Relaxed structures: Sr2AgInO4

In Sr2AgInO4, every In atom was replaced by Ga or Tl. Each began in the structure of Sr2AgInO4, and the atoms and the lattice relaxed within its symmetry.

Sr2AgInO4 (P4/mmm), unstable to distortion according to a learned potential, relaxed in PBE (Quantum ESPRESSO):
{"group": "P4/mmm", "cell": {"a": 4.098, "c": 8.62}, "sites": [["Ag", "1b", 0, 0, 0.5], ["In", "1a", 0, 0, 0], ["O", "2f", 0, 0.5, 0], ["O", "2g", 0, 0, 0.2641], ["Sr", "2h", 0.5, 0.5, 0.2078]]}

Sr2AgInO4 (P4/mmm), unstable to distortion according to a learned potential, relaxed in AM05 (SIESTA):
{"group": "P4/mmm", "cell": {"a": 4.082, "c": 8.558}, "sites": [["Ag", "1b", 0, 0, 0.5], ["In", "1a", 0, 0, 0], ["O", "2f", 0, 0.5, 0], ["O", "2g", 0, 0, 0.2644], ["Sr", "2h", 0.5, 0.5, 0.2081]]}

Sr2AgGaO4 (P4/mmm), unstable to distortion according to a learned potential, relaxed in AM05 (SIESTA):
{"group": "P4/mmm", "cell": {"a": 3.818, "c": 8.418}, "sites": [["Ag", "1b", 0, 0, 0.5], ["Ga", "1a", 0, 0, 0], ["O", "2f", 0, 0.5, 0], ["O", "2g", 0, 0, 0.2587], ["Sr", "2h", 0.5, 0.5, 0.2107]]}

Sr2AgTlO4 (P4/mmm), unstable to distortion according to a learned potential, relaxed in AM05 (SIESTA):
{"group": "P4/mmm", "cell": {"a": 4.191, "c": 8.732}, "sites": [["Ag", "1b", 0, 0, 0.5], ["O", "2f", 0, 0.5, 0], ["O", "2g", 0, 0, 0.269], ["Sr", "2h", 0.5, 0.5, 0.2076], ["Tl", "1a", 0, 0, 0]]}

Sr2AgGaO4 (P4/mmm), held on the lattice of Sr2AgInO4, relaxed in PBE (Quantum ESPRESSO):
{"group": "P4/mmm", "cell": {"a": 4.099, "c": 8.62}, "sites": [["Ag", "1b", 0, 0, 0.5], ["Ga", "1a", 0, 0, 0], ["O", "2f", 0, 0.5, 0], ["O", "2g", 0, 0, 0.2548], ["Sr", "2h", 0.5, 0.5, 0.2001]]}

Sr2AgGaO4 (P4/mmm), held on the lattice of Sr2AgInO4, relaxed in AM05 (SIESTA):
{"group": "P4/mmm", "cell": {"a": 4.082, "c": 8.558}, "sites": [["Ag", "1b", 0, 0, 0.5], ["Ga", "1a", 0, 0, 0], ["O", "2f", 0, 0.5, 0], ["O", "2g", 0, 0, 0.2549], ["Sr", "2h", 0.5, 0.5, 0.2006]]}
